Relaxed structures: MoCo3

In MoCo3, one Co atom in 18 was replaced by Ca or Sc. All runs used one cell of 24 atoms, in which the atoms and the lattice relaxed.

Ca substituting for Co in MoCo3 (P63/mmc), 1 in 18, spin-polarized, relaxed in PBEsol:
24
Lattice="2.5683 4.3965 -4.1038 2.5683 -4.3965 -4.1038 -5.1297 0 -4.0995" pbc="T T T"
Co -1.305 -0.724 -9.318
Co 1.32 -0.738 -9.334
Co 0.026 1.393 -9.233
Co -1.347 -3.705 -7.202
Mo 2.704 -1.48 -7.216
Ca 0.004 -1.307 -7.179
Co 3.919 0.718 -7.187
Co -1.344 0.816 -7.203
Co 1.352 0.816 -7.155
Mo 0.004 2.931 -7.179
Co -2.583 2.99 -7.176
Mo -2.696 -1.48 -7.143
Mo -2.564 1.38 -5.238
Co 2.569 -2.946 -5.129
Co -3.91 -0.715 -5.105
Co -0.018 1.393 -5.125
Mo 2.569 1.454 -5.129
Co 1.349 3.681 -5.15
Mo 0.004 -3.017 -5.016
Co -1.312 -0.738 -5.025
Co 1.313 -0.724 -5.04
Co 0.022 -1.407 -3.078
Co -1.213 0.692 -3.053
Co 1.219 0.718 -3.072

Sc substituting for Co in MoCo3 (P63/mmc), 1 in 18, spin-polarized, relaxed in PBEsol:
24
Lattice="2.5598 4.3833 -4.0849 2.5598 -4.3833 -4.0849 -5.1108 0 -4.0794" pbc="T T T"
Co -1.279 -0.734 -9.233
Co 1.298 -0.742 -9.248
Co 0.019 1.39 -9.181
Co -1.319 -3.662 -7.153
Mo 2.682 -1.488 -7.178
Co -1.317 0.785 -7.164
Mo -2.671 -1.488 -7.113
Sc 0.005 -1.276 -7.145
Co 3.905 0.705 -7.142
Co 1.327 0.785 -7.127
Mo 0.005 2.926 -7.145
Co -2.565 2.985 -7.133
Mo -2.558 1.391 -5.203
Co 2.561 -2.944 -5.106
Co -3.891 -0.709 -5.078
Co 1.29 -0.734 -5.058
Co -0.008 1.39 -5.109
Mo 2.561 1.454 -5.106
Co 1.342 3.674 -5.128
Mo 0.008 -2.992 -5.003
Co -1.288 -0.742 -5.042
Co 0.015 -1.398 -3.073
Co -1.23 0.721 -3.053
Co 1.216 0.705 -3.069
